Relaxed structures: NbVMo3

Films of NbVMo3 with (001) faces were cut to different thicknesses. Each has the bulk's composition, and bare surfaces. Indices refer to the conventional cell of the ordered crystal (Cmcm). On the tetragonal axes of the simpler crystal in which Nb and Mo aren't told apart, (001) is of the type {110}. The in-plane lattice was held at the bulk's, and all atoms relaxed.

NbVMo3 (Cmcm), relaxed in r2SCAN+D3(BJ)-ATM:
{"group": "Cmcm", "cell": {"a": 4.43, "b": 15.683, "c": 4.431}, "sites": [["Mo", "4c", 0, 0.1529, 0.25], ["Mo", "4c", 0, 0.3462, 0.25], ["Mo", "4c", 0, 0.4466, 0.75], ["Nb", "4c", 0, 0.0527, 0.75], ["V", "4c", 0, 0.2494, 0.75]]}

The (001) surface of NbVMo3 (Cmcm), 4.4 Å film, relaxed in r2SCAN:
10
Lattice="8.1688 -0.0017 0 -1.2066 4.2745 0 0 0 15.2059" pbc="T T F"
Nb 6.144 4.042 6.406
Mo 2.203 0.622 6.623
Mo 5.165 1.458 6.557
Mo 0.219 2.369 6.674
V 3.115 3.187 6.676
V 3.847 1.086 8.53
Mo 6.743 1.903 8.532
Mo 1.797 2.815 8.649
Mo 4.759 3.651 8.583
Nb 0.818 0.231 8.8

The (001) surface of NbVMo3 (Cmcm), 4.4 Å film, relaxed in PBEsol:
10
Lattice="8.1138 0 0 -1.1976 4.2426 0 0 0 15.2059" pbc="T T F"
Nb 6.13 4.021 6.424
Mo 2.21 0.624 6.637
Mo 5.15 1.454 6.569
Mo 0.222 2.353 6.67
V 3.115 3.17 6.681
V 3.801 1.073 8.525
Mo 6.695 1.89 8.536
Mo 1.767 2.789 8.637
Mo 4.706 3.619 8.569
Nb 0.786 0.222 8.782

The (001) surface of NbVMo3 (Cmcm), 4.4 Å film, relaxed in r2SCAN+D3(BJ)-ATM:
10
Lattice="8.1485 -0.0015 0 -1.2035 4.2635 0 0 0 15.2059" pbc="T T F"
Nb 6.13 4.032 6.403
Mo 2.2 0.621 6.619
Mo 5.153 1.455 6.555
Mo 0.217 2.363 6.671
V 3.11 3.18 6.672
V 3.835 1.083 8.534
Mo 6.729 1.899 8.535
Mo 4.745 3.641 8.587
Mo 1.792 2.807 8.651
Nb 0.815 0.23 8.803

The (001) surface of NbVMo3 (Cmcm), 6.6 Å film, relaxed in r2SCAN:
15
Lattice="8.1688 -0.0017 0 -1.2066 4.2745 0 0 0 17.4118" pbc="T T F"
Nb 6.154 4.045 6.43
Mo 2.298 0.649 6.544
Mo 5.223 1.474 6.556
Mo 0.231 2.373 6.558
V 3.197 3.21 6.656
Nb 0.787 0.222 8.706
V 3.785 1.068 8.706
Mo 6.761 1.908 8.706
Mo 1.709 2.79 8.706
Mo 4.673 3.627 8.706
V 3.197 3.21 10.756
Mo 2.298 0.649 10.867
Mo 5.223 1.474 10.856
Mo 0.231 2.373 10.854
Nb 6.154 4.045 10.982

The (001) surface of NbVMo3 (Cmcm), 6.6 Å film, relaxed in PBEsol:
15
Lattice="8.1138 0 0 -1.1976 4.2426 0 0 0 17.4118" pbc="T T F"
Nb 6.116 4.017 6.454
Mo 2.285 0.645 6.564
Mo 5.189 1.465 6.572
Mo 0.229 2.355 6.571
V 3.173 3.186 6.667
Nb 0.777 0.219 8.706
V 3.76 1.061 8.706
Mo 6.716 1.896 8.706
Mo 1.7 2.77 8.706
Mo 4.64 3.6 8.706
V 3.173 3.186 10.745
Mo 2.285 0.645 10.848
Mo 5.189 1.465 10.84
Mo 0.229 2.355 10.841
Nb 6.116 4.017 10.958

The (001) surface of NbVMo3 (Cmcm), 6.6 Å film, relaxed in r2SCAN+D3(BJ)-ATM:
15
Lattice="8.1485 -0.0015 0 -1.2035 4.2635 0 0 0 17.4118" pbc="T T F"
Nb 6.14 4.035 6.431
Mo 2.293 0.647 6.545
Mo 5.21 1.471 6.556
Mo 0.229 2.366 6.558
V 3.189 3.202 6.658
Nb 0.784 0.221 8.706
V 3.776 1.066 8.706
Mo 6.745 1.904 8.706
Mo 1.705 2.783 8.706
Mo 4.661 3.617 8.706
V 3.189 3.202 10.754
Mo 2.293 0.647 10.867
Mo 5.21 1.471 10.856
Mo 0.229 2.366 10.854
Nb 6.14 4.035 10.981

The (001) surface of NbVMo3 (Cmcm), 8.8 Å film, relaxed in r2SCAN+D3(BJ)-ATM:
20
Lattice="8.1485 -0.0015 0 -1.2035 4.2635 0 0 0 19.6177" pbc="T T F"
Nb 6.131 4.032 6.417
Mo 2.287 0.646 6.554
Mo 5.2 1.468 6.563
Mo 0.204 2.359 6.562
V 3.165 3.195 6.693
Nb 0.784 0.221 8.692
V 3.764 1.062 8.707
Mo 6.745 1.904 8.653
Mo 1.705 2.783 8.717
Mo 4.647 3.613 8.697
Mo 2.298 0.649 10.921
Mo 5.241 1.479 10.901
V 3.181 3.2 10.911
Nb 6.161 4.041 10.925
Mo 0.2 2.358 10.965
V 3.78 1.067 12.924
Mo 6.741 1.903 13.055
Mo 1.745 2.794 13.055
Mo 4.658 3.617 13.063
Nb 0.814 0.23 13.2
